Relaxed structures from a DFT study of Hf on B's site in BP (F-43m); Hf relaxed off the site

They can include metastable forms, forms that only their symmetry keeps from distorting, and reference structures, such as a clean host or a free molecule. Many lattices were held, and may come from another functional.

A supercell with the defect (31 B, 1 Hf and 32 P atoms, charge +1), relaxed in r2SCAN:
64
Lattice="0 9.0641 0 -9.0641 0 0 0 0 9.0641" pbc="T T T"
B -6.833 6.833 0.012
Hf -0.521 0.521 0.521
P -3.403 1.109 1.11
P -5.618 3.437 1.124
P -1.109 3.403 1.11
P -3.437 5.618 1.124
P -7.918 5.654 1.138
P -5.654 7.918 1.138
P -7.571 1.325 1.325
P -1.325 7.571 1.326
B -9.009 2.301 2.302
B -4.511 2.263 2.264
B -6.782 4.532 2.268
B -2.263 4.511 2.264
B -9.034 6.703 2.344
B -4.532 6.782 2.268
B -6.703 9.034 2.344
B -2.301 9.009 2.302
P -5.618 1.123 3.437
P -1.109 1.109 3.404
P -7.915 3.431 3.431
P -3.394 3.393 3.394
P -1.123 5.618 3.437
P -5.667 5.667 3.412
P -7.922 7.922 3.413
P -3.431 7.914 3.431
B -6.782 2.268 4.533
B -2.263 2.263 4.512
B -4.53 4.53 4.53
B -2.268 6.782 4.533
B -9.051 9.051 4.538
B -9.053 4.552 4.553
B -6.8 6.8 4.553
B -4.552 9.053 4.553
P -3.437 1.123 5.619
P -1.123 3.437 5.619
P -7.918 1.138 5.655
P -5.667 3.411 5.667
P -7.942 5.693 5.693
P -3.411 5.667 5.667
P -5.693 7.942 5.693
P -1.138 7.918 5.655
B -9.034 2.344 6.703
B -2.344 9.034 6.703
B -6.833 0.011 6.834
B -4.532 2.267 6.782
B -2.267 4.532 6.782
B -6.8 4.552 6.8
B -4.552 6.8 6.8
B -0.011 6.833 6.834
P -1.325 1.325 7.572
P -5.654 1.138 7.919
P -7.922 3.412 7.923
P -3.431 3.431 7.915
P -5.693 5.693 7.942
P -1.138 5.654 7.919
P -3.412 7.922 7.923
P -8.018 8.018 8.018
B -6.703 2.344 9.035
B -2.301 2.301 9.009
B -2.344 6.703 9.035
B -9.051 4.537 9.052
B -4.552 4.552 9.053
B -4.537 9.051 9.052

A supercell with the defect (107 B, 1 Hf and 108 P atoms, charge +1), relaxed in r2SCAN:
216
Lattice="0 13.5962 0 -13.5962 0 0 0 0 13.5962" pbc="T T T"
B -9.058 0.004 0.004
B -9.074 9.075 0.003
B -0.004 9.059 0.003
B -11.361 11.362 0.021
Hf -0.507 0.513 0.507
P -7.923 1.134 1.134
P -3.407 1.105 1.107
P -5.659 3.396 1.125
P -1.106 3.407 1.105
P -10.128 3.463 1.128
P -12.453 5.672 1.132
P -7.911 5.68 1.133
P -3.396 5.659 1.125
P -10.192 7.93 1.137
P -5.679 7.911 1.133
P -1.135 7.923 1.134
P -3.462 10.129 1.13
P -12.458 10.178 1.144
P -7.93 10.192 1.137
P -10.178 12.456 1.144
P -5.672 12.452 1.132
P -12.09 1.327 1.326
P -1.325 12.095 1.324
B -13.539 2.298 2.297
B -9.042 2.273 2.271
B -4.519 2.261 2.261
B -11.312 4.547 2.264
B -6.787 4.532 2.264
B -2.261 4.52 2.261
B -13.592 6.795 2.266
B -9.055 6.8 2.267
B -4.531 6.787 2.264
B -2.273 9.043 2.272
B -11.323 9.053 2.274
B -6.799 9.055 2.267
B -9.052 11.323 2.274
B -4.547 11.311 2.265
B -2.299 13.537 2.298
B -6.794 13.592 2.266
B -13.571 11.22 2.36
B -11.221 13.569 2.36
P -5.659 1.124 3.396
P -1.107 1.105 3.406
P -12.439 3.428 3.428
P -7.916 3.403 3.402
P -3.392 3.391 3.392
P -10.186 5.672 3.406
P -5.66 5.66 3.399
P -1.125 5.659 3.396
P -12.46 7.921 3.408
P -7.93 7.929 3.404
P -3.403 7.916 3.403
P -10.192 10.191 3.404
P -5.673 10.185 3.406
P -12.45 12.449 3.418
P -3.428 12.437 3.428
P -7.921 12.459 3.408
P -10.129 1.13 3.462
P -1.13 10.129 3.462
B -11.312 2.266 4.546
B -6.787 2.266 4.53
B -2.261 2.261 4.519
B -13.586 4.545 4.544
B -9.055 4.534 4.532
B -4.527 4.527 4.526
B -11.322 6.799 4.538
B -6.795 6.795 4.531
B -2.264 6.787 4.531
B -9.062 9.062 4.538
B -4.533 9.055 4.533
B -11.319 11.32 4.546
B -6.799 11.323 4.538
B -2.265 11.311 4.546
B -13.579 13.579 4.544
B -4.545 13.586 4.544
B -13.592 9.024 4.57
B -9.023 13.591 4.57
P -12.453 1.132 5.671
P -7.912 1.134 5.679
P -3.397 1.124 5.659
P -10.186 3.406 5.672
P -5.66 3.399 5.66
P -1.125 3.396 5.658
P -12.456 5.676 5.675
P -7.928 5.667 5.667
P -3.399 5.66 5.66
P -10.195 7.934 5.673
P -5.667 7.927 5.667
P -1.134 7.911 5.679
P -12.461 10.187 5.677
P -7.935 10.195 5.673
P -3.407 10.185 5.672
P -10.188 12.46 5.678
P -5.676 12.456 5.675
P -1.133 12.452 5.672
B -13.592 2.267 6.794
B -9.055 2.269 6.799
B -4.531 2.266 6.786
B -11.322 4.54 6.798
B -6.795 4.533 6.794
B -2.264 4.532 6.786
B -13.594 6.805 6.804
B -9.061 6.801 6.8
B -4.532 6.795 6.794
B -11.327 9.067 6.81
B -6.8 9.062 6.8
B -2.267 9.055 6.799
B -13.594 11.325 6.803
B -9.066 11.327 6.81
B -4.539 11.323 6.798
B -11.325 13.595 6.803
B -6.804 13.594 6.804
B -2.266 13.592 6.794
P -10.192 1.136 7.929
P -5.68 1.134 7.911
P -1.135 1.134 7.922
P -12.46 3.409 7.92
P -7.93 3.405 7.929
P -3.403 3.403 7.916
P -10.195 5.673 7.934
P -5.667 5.667 7.927
P -1.133 5.68 7.911
P -12.465 7.94 7.94
P -7.935 7.934 7.934
P -3.405 7.929 7.93
P -10.203 10.202 7.945
P -5.673 10.195 7.934
P -1.137 10.192 7.929
P -12.464 12.464 7.934
P -7.941 12.464 7.94
P -3.409 12.459 7.921
B -2.272 2.273 9.042
B -13.591 4.572 9.022
B -4.57 13.591 9.023
B -9.074 0.004 9.074
B -0.004 0.004 9.057
B -11.323 2.275 9.052
B -6.8 2.269 9.055
B -9.061 4.54 9.061
B -4.533 4.534 9.055
B -11.327 6.811 9.065
B -6.8 6.801 9.061
B -2.267 6.8 9.055
B -9.069 9.069 9.068
B -4.539 9.062 9.061
B -0.003 9.075 9.074
B -11.339 11.34 9.079
B -6.81 11.327 9.066
B -2.274 11.323 9.052
P -3.462 1.13 10.129
P -1.129 3.463 10.128
P -12.457 1.144 10.177
P -7.93 1.136 10.192
P -10.191 3.404 10.191
P -5.672 3.406 10.186
P -12.461 5.678 10.187
P -7.934 5.673 10.195
P -3.406 5.672 10.186
P -10.203 7.945 10.202
P -5.673 7.934 10.195
P -1.137 7.93 10.192
P -12.479 10.218 10.218
P -7.946 10.202 10.202
P -3.404 10.191 10.191
P -10.219 12.479 10.218
P -5.678 12.46 10.188
P -1.144 12.456 10.178
B -13.569 2.362 11.218
B -2.36 13.569 11.22
B -9.052 2.275 11.323
B -4.546 2.266 11.311
B -11.319 4.547 11.318
B -6.798 4.54 11.322
B -2.264 4.547 11.311
B -13.594 6.804 11.324
B -9.066 6.811 11.326
B -4.539 6.799 11.322
B -11.339 9.08 11.338
B -6.81 9.067 11.327
B -2.274 9.053 11.323
B -9.08 11.34 11.338
B -4.546 11.32 11.319
B -6.804 13.595 11.325
B -11.361 0.022 11.36
B -0.021 11.362 11.361
P -1.327 1.327 12.09
P -12.449 3.419 12.449
P -3.428 3.428 12.439
P -10.177 1.144 12.457
P -5.672 1.132 12.453
P -7.921 3.409 12.459
P -10.187 5.678 12.46
P -5.676 5.676 12.456
P -1.132 5.672 12.452
P -12.464 7.935 12.464
P -7.94 7.94 12.465
P -3.409 7.921 12.459
P -10.219 10.218 12.479
P -5.678 10.187 12.461
P -1.145 10.178 12.457
P -3.419 12.449 12.45
P -12.544 12.542 12.543
P -7.935 12.464 12.464
B -2.297 2.298 13.539
B -6.794 2.267 13.592
B -11.219 2.362 13.569
B -13.579 4.546 13.578
B -4.544 4.545 13.585
B -9.023 4.572 13.591
B -11.325 6.804 13.593
B -6.804 6.805 13.593
B -2.266 6.795 13.592
B -4.571 9.024 13.591
B -2.36 11.22 13.571
B -6.804 11.325 13.594
B -4.545 13.579 13.579

A supercell with the defect (31 B, 1 Hf and 32 P atoms, charge +1), relaxed in HSE06 with r2SCAN's correction to the forces for the k-mesh:
64
Lattice="0 9.0329 0 -9.0329 0 0 0 0 9.0329" pbc="T T T"
B -6.809 6.813 0.006
Hf -0.527 0.529 0.525
P -3.392 1.102 1.103
P -5.599 3.422 1.118
P -1.105 3.389 1.103
P -7.891 5.633 1.132
P -3.425 5.596 1.118
P -5.635 7.888 1.132
P -7.542 1.32 1.321
P -1.323 7.538 1.322
B -8.974 2.294 2.289
B -4.493 2.255 2.25
B -6.755 4.516 2.255
B -2.252 4.496 2.25
B -8.998 6.68 2.333
B -4.513 6.759 2.255
B -6.677 9.001 2.333
B -2.29 8.977 2.289
P -5.599 1.117 3.423
P -1.105 1.102 3.39
P -7.887 3.418 3.418
P -3.382 3.38 3.381
P -5.647 5.645 3.398
P -1.119 5.596 3.423
P -7.894 7.893 3.399
P -3.42 7.885 3.418
B -6.755 2.26 4.511
B -2.252 2.255 4.491
B -9.018 4.538 4.533
B -4.511 4.515 4.51
B -6.773 6.776 4.533
B -2.257 6.759 4.512
B -9.017 9.021 4.518
B -4.535 9.021 4.533
P -7.891 1.131 5.634
P -3.425 1.117 5.597
P -5.647 3.397 5.646
P -1.119 3.422 5.597
P -3.399 5.645 5.646
P -1.133 7.888 5.634
P -7.914 5.673 5.673
P -5.675 7.912 5.673
B -8.998 2.338 6.675
B -2.334 9.001 6.675
B -6.809 0.011 6.807
B -4.513 2.26 6.754
B -6.773 4.537 6.772
B -2.257 4.516 6.754
B -4.534 6.776 6.772
B -0.008 6.813 6.808
P -1.323 1.321 7.54
P -5.635 1.131 7.889
P -7.895 3.399 7.893
P -3.42 3.418 7.886
P -1.133 5.633 7.889
P -5.675 5.673 7.913
P -3.401 7.893 7.893
P -7.996 7.994 7.994
B -6.677 2.338 8.997
B -2.29 2.294 8.973
B -9.017 4.523 9.016
B -4.535 4.538 9.017
B -2.335 6.68 8.996
B -4.52 9.021 9.016

A supercell with the defect (31 B, 1 Hf and 32 P atoms, charge +1), relaxed in PBEsol with r2SCAN's correction to the forces for the k-mesh:
64
Lattice="0 9.0421 0 -9.0421 0 0 0 0 9.0421" pbc="T T T"
B -6.821 6.825 0.004
Hf -0.544 0.547 0.541
P -3.394 1.103 1.104
P -5.604 3.424 1.119
P -1.105 3.391 1.103
P -7.897 5.639 1.131
P -3.427 5.601 1.119
P -5.641 7.895 1.132
P -7.545 1.322 1.324
P -1.325 7.543 1.323
B -8.984 2.294 2.29
B -4.497 2.256 2.251
B -6.762 4.52 2.257
B -2.253 4.499 2.251
B -9.004 6.687 2.334
B -4.517 6.764 2.257
B -6.683 9.006 2.335
B -2.291 8.987 2.289
P -5.604 1.118 3.426
P -1.105 1.103 3.392
P -7.894 3.422 3.422
P -3.385 3.382 3.384
P -1.121 5.601 3.426
P -5.652 5.65 3.401
P -7.902 7.9 3.402
P -3.422 7.891 3.421
B -6.762 2.262 4.515
B -2.253 2.256 4.495
B -9.025 4.544 4.539
B -4.515 4.518 4.514
B -6.78 6.783 4.538
B -2.258 6.764 4.515
B -9.026 9.029 4.522
B -4.54 9.028 4.538
P -7.897 1.131 5.639
P -3.427 1.118 5.602
P -1.12 3.425 5.602
P -1.133 7.895 5.639
P -5.653 3.401 5.651
P -7.922 5.681 5.682
P -3.403 5.65 5.651
P -5.682 7.92 5.681
B -9.003 2.338 6.682
B -2.337 9.006 6.682
B -6.819 0.009 6.818
B -4.517 2.262 6.76
B -6.78 4.542 6.779
B -2.258 4.52 6.76
B -4.539 6.783 6.778
B -0.006 6.824 6.819
P -1.326 1.323 7.543
P -5.64 1.131 7.895
P -7.902 3.401 7.901
P -3.423 3.422 7.893
P -1.133 5.639 7.896
P -5.684 5.681 7.921
P -3.404 7.9 7.9
P -8.017 8.018 8.016
B -6.684 2.338 9.002
B -2.292 2.295 8.982
B -9.026 4.527 9.025
B -4.541 4.544 9.024
B -2.336 6.687 9.002
B -4.524 9.029 9.024
